Relaxed structures: Ba2HfZrO6

Biaxial strain was applied to Ba2HfZrO6 in the (001) plane. Positive strain is tensile. The atoms and the rest of the lattice relaxed, so that the only stress is the imposed one.

Ba2HfZrO6 (P4/mmm), relaxed in r2SCAN (VASP):
{"group": "P4/mmm", "cell": {"a": 5.918, "c": 4.184}, "sites": [["Ba", "2f", 0, 0.5, 0], ["Hf", "1b", 0, 0, 0.5], ["O", "1a", 0, 0, 0], ["O", "1c", 0.5, 0.5, 0], ["O", "4k", 0.2484, 0.2484, 0.5], ["Zr", "1d", 0.5, 0.5, 0.5]]}

Ba2HfZrO6 (P4/mmm), -0.8% biaxial strain in the (001) plane, relaxed in r2SCAN (VASP):
{"group": "P4/mmm", "cell": {"a": 5.871, "c": 4.202}, "sites": [["Ba", "2f", 0, 0.5, 0], ["Hf", "1b", 0, 0, 0.5], ["O", "1a", 0, 0, 0], ["O", "1c", 0.5, 0.5, 0], ["O", "4k", 0.2484, 0.2484, 0.5], ["Zr", "1d", 0.5, 0.5, 0.5]]}

Ba2HfZrO6 (P4/mmm), -0.8% biaxial strain in the (001) plane, relaxed in PBEsol (Quantum ESPRESSO):
{"group": "P4/mmm", "cell": {"a": 5.855, "c": 4.191}, "sites": [["Ba", "2f", 0, 0.5, 0], ["Hf", "1b", 0, 0, 0.5], ["O", "1a", 0, 0, 0], ["O", "1c", 0.5, 0.5, 0], ["O", "4k", 0.2492, 0.2492, 0.5], ["Zr", "1d", 0.5, 0.5, 0.5]]}

Ba2HfZrO6 (P4/mmm), -1.6% biaxial strain in the (001) plane, relaxed in r2SCAN (VASP):
{"group": "P4/mmm", "cell": {"a": 5.824, "c": 4.221}, "sites": [["Ba", "2f", 0, 0.5, 0], ["Hf", "1b", 0, 0, 0.5], ["O", "1a", 0, 0, 0], ["O", "1c", 0.5, 0.5, 0], ["O", "4k", 0.2485, 0.2485, 0.5], ["Zr", "1d", 0.5, 0.5, 0.5]]}

Ba2HfZrO6 (P4/mmm), -1.6% biaxial strain in the (001) plane, relaxed in PBEsol (Quantum ESPRESSO):
{"group": "P4/mmm", "cell": {"a": 5.808, "c": 4.209}, "sites": [["Ba", "2f", 0, 0.5, 0], ["Hf", "1b", 0, 0, 0.5], ["O", "1a", 0, 0, 0], ["O", "1c", 0.5, 0.5, 0], ["O", "4k", 0.2492, 0.2492, 0.5], ["Zr", "1d", 0.5, 0.5, 0.5]]}

Ba2HfZrO6 (P4/mmm), -2.4% biaxial strain in the (001) plane, relaxed in r2SCAN (VASP):
{"group": "P4/mmm", "cell": {"a": 5.776, "c": 4.241}, "sites": [["Ba", "2f", 0, 0.5, 0], ["Hf", "1b", 0, 0, 0.5], ["O", "1a", 0, 0, 0], ["O", "1c", 0.5, 0.5, 0], ["O", "4k", 0.2485, 0.2485, 0.5], ["Zr", "1d", 0.5, 0.5, 0.5]]}

Ba2HfZrO6 (P4/mmm), -2.4% biaxial strain in the (001) plane, relaxed in PBEsol (Quantum ESPRESSO):
{"group": "P4/mmm", "cell": {"a": 5.76, "c": 4.228}, "sites": [["Ba", "2f", 0, 0.5, 0], ["Hf", "1b", 0, 0, 0.5], ["O", "1a", 0, 0, 0], ["O", "1c", 0.5, 0.5, 0], ["O", "4k", 0.2493, 0.2493, 0.5], ["Zr", "1d", 0.5, 0.5, 0.5]]}

Ba2HfZrO6 (P4/mmm), -2.4% biaxial strain in the (001) plane, other dimensions held, relaxed in r2SCAN (VASP):
{"group": "P4/mmm", "cell": {"a": 5.776, "c": 4.185}, "sites": [["Ba", "2f", 0, 0.5, 0], ["Hf", "1b", 0, 0, 0.5], ["O", "1a", 0, 0, 0], ["O", "1c", 0.5, 0.5, 0], ["O", "4k", 0.2486, 0.2486, 0.5], ["Zr", "1d", 0.5, 0.5, 0.5]]}

Ba2HfZrO6 (P4/mmm), -2.4% biaxial strain in the (001) plane, other dimensions held, relaxed in PBEsol (Quantum ESPRESSO):
{"group": "P4/mmm", "cell": {"a": 5.76, "c": 4.173}, "sites": [["Ba", "2f", 0, 0.5, 0], ["Hf", "1b", 0, 0, 0.5], ["O", "1a", 0, 0, 0], ["O", "1c", 0.5, 0.5, 0], ["O", "4k", 0.2493, 0.2493, 0.5], ["Zr", "1d", 0.5, 0.5, 0.5]]}
